Relaxed structures: InGaAsSb

Films of InGaAsSb with (11-20) faces were cut to different thicknesses. Each has the bulk's composition, and bare surfaces. Indices refer to the conventional cell of the ordered crystal (P3m1). The in-plane lattice was held at the bulk's, and all atoms relaxed.

The (11-20) surface of InGaAsSb (P3m1), 6.5 Å film, relaxed in PBE (GPAW):
12
Lattice="7.2448 0 0 0 7.5626 0 0 0 17.3664" pbc="T T F"
Sb 1.073 3.556 6.089
As 4.449 6.394 6.458
In 7.031 5.937 6.83
Ga 3.486 4.177 7.049
Sb 1.115 0.076 8.683
As 4.55 2.524 8.683
In 0.05 2.749 8.683
Ga 3.867 7.461 8.683
Ga 3.486 4.177 10.317
In 7.031 5.937 10.537
As 4.449 6.394 10.909
Sb 1.073 3.556 11.277
